Relaxed structures: Ba2TiTaO6

Biaxial strain was applied to Ba2TiTaO6 in the (100) plane. Positive strain is tensile. The atoms and the rest of the lattice relaxed, so that the only stress is the imposed one.

Ba2TiTaO6 (P4/mmm), relaxed in PBE (Quantum ESPRESSO):
{"group": "P4/mmm", "cell": {"a": 4.068, "c": 8.159}, "sites": [["Ba", "2g", 0, 0, 0.2638], ["O", "2e", 0, 0.5, 0.5], ["O", "2f", 0, 0.5, 0], ["O", "2h", 0.5, 0.5, 0.2465], ["Ta", "1c", 0.5, 0.5, 0], ["Ti", "1d", 0.5, 0.5, 0.5]]}

Ba2TiTaO6 (P4/mmm), -2% biaxial strain in the (100) plane, relaxed in PBE (Quantum ESPRESSO):
{"group": "Pmmm", "cell": {"a": 3.987, "b": 4.12, "c": 7.996}, "sites": [["Ba", "2q", 0, 0, 0.2631], ["O", "1b", 0.5, 0, 0], ["O", "1d", 0.5, 0, 0.5], ["O", "1e", 0, 0.5, 0], ["O", "1g", 0, 0.5, 0.5], ["O", "2t", 0.5, 0.5, 0.2485], ["Ta", "1f", 0.5, 0.5, 0], ["Ti", "1h", 0.5, 0.5, 0.5]]}

Ba2TiTaO6 (P4/mmm), -1% biaxial strain in the (100) plane, relaxed in PBE (Quantum ESPRESSO):
{"group": "Pmmm", "cell": {"a": 4.027, "b": 4.093, "c": 8.077}, "sites": [["Ba", "2q", 0, 0, 0.2635], ["O", "1b", 0.5, 0, 0], ["O", "1d", 0.5, 0, 0.5], ["O", "1e", 0, 0.5, 0], ["O", "1g", 0, 0.5, 0.5], ["O", "2t", 0.5, 0.5, 0.2475], ["Ta", "1f", 0.5, 0.5, 0], ["Ti", "1h", 0.5, 0.5, 0.5]]}

Ba2TiTaO6 (P4/mmm), +1% biaxial strain in the (100) plane, relaxed in PBE (Quantum ESPRESSO):
{"group": "Pmmm", "cell": {"a": 4.044, "b": 4.109, "c": 8.24}, "sites": [["Ba", "2q", 0, 0, 0.2641], ["O", "1b", 0.5, 0, 0], ["O", "1d", 0.5, 0, 0.5], ["O", "1e", 0, 0.5, 0], ["O", "1g", 0, 0.5, 0.5], ["O", "2t", 0.5, 0.5, 0.2454], ["Ta", "1f", 0.5, 0.5, 0], ["Ti", "1h", 0.5, 0.5, 0.5]]}

Ba2TiTaO6 (P4/mmm), +2% biaxial strain in the (100) plane, relaxed in PBE (Quantum ESPRESSO):
{"group": "Pmmm", "cell": {"a": 4.022, "b": 4.15, "c": 8.322}, "sites": [["Ba", "2q", 0, 0, 0.2643], ["O", "1b", 0.5, 0, 0], ["O", "1d", 0.5, 0, 0.5], ["O", "1e", 0, 0.5, 0], ["O", "1g", 0, 0.5, 0.5], ["O", "2t", 0.5, 0.5, 0.2441], ["Ta", "1f", 0.5, 0.5, 0], ["Ti", "1h", 0.5, 0.5, 0.5]]}

Ba2TiTaO6 (P4/mmm), +2% biaxial strain in the (100) plane, other dimensions held, relaxed in PBE (Quantum ESPRESSO):
{"group": "Pmmm", "cell": {"a": 4.068, "b": 4.15, "c": 8.322}, "sites": [["Ba", "2q", 0, 0, 0.2644], ["O", "1b", 0.5, 0, 0], ["O", "1d", 0.5, 0, 0.5], ["O", "1e", 0, 0.5, 0], ["O", "1g", 0, 0.5, 0.5], ["O", "2t", 0.5, 0.5, 0.2439], ["Ta", "1f", 0.5, 0.5, 0], ["Ti", "1h", 0.5, 0.5, 0.5]]}
